Relaxed structures: Au3Mg

In Au3Mg, every Mg atom was replaced by Al, Zn or Ga. Each began in the structure of Au3Mg, and the atoms and the lattice relaxed within its symmetry.

Au3Mg (Pm-3m), relaxed in PBE (Quantum ESPRESSO):
{"group": "Pm-3m", "cell": {"a": 4.143}, "sites": [["Au", "3c", 0, 0.5, 0.5], ["Mg", "1a", 0, 0, 0]]}

Au3Al (Pm-3m), unstable to distortion according to a learned potential, relaxed in PBEsol (VASP):
{"group": "Pm-3m", "cell": {"a": 4.039}, "sites": [["Al", "1a", 0, 0, 0], ["Au", "3c", 0, 0.5, 0.5]]}

Au3Al (Pm-3m), unstable to distortion according to a learned potential, relaxed in PBE (Quantum ESPRESSO):
{"group": "Pm-3m", "cell": {"a": 4.1}, "sites": [["Al", "1a", 0, 0, 0], ["Au", "3c", 0, 0.5, 0.5]]}

Au3Ga (Pm-3m), unstable to distortion according to a learned potential, relaxed in PBE (Quantum ESPRESSO):
{"group": "Pm-3m", "cell": {"a": 4.135}, "sites": [["Au", "3c", 0, 0.5, 0.5], ["Ga", "1a", 0, 0, 0]]}

Au3Ga (Pm-3m), unstable to distortion according to a learned potential, relaxed in SCAN (VASP):
{"group": "Pm-3m", "cell": {"a": 4.056}, "sites": [["Au", "3c", 0, 0.5, 0.5], ["Ga", "1a", 0, 0, 0]]}

Au3Al (Pm-3m), held on the lattice of Au3Mg, relaxed in PBEsol (VASP):
{"group": "Pm-3m", "cell": {"a": 4.075}, "sites": [["Al", "1a", 0, 0, 0], ["Au", "3c", 0, 0.5, 0.5]]}

Au3Al (Pm-3m), held on the lattice of Au3Mg, relaxed in PBE (Quantum ESPRESSO):
{"group": "Pm-3m", "cell": {"a": 4.142}, "sites": [["Al", "1a", 0, 0, 0], ["Au", "3c", 0, 0.5, 0.5]]}
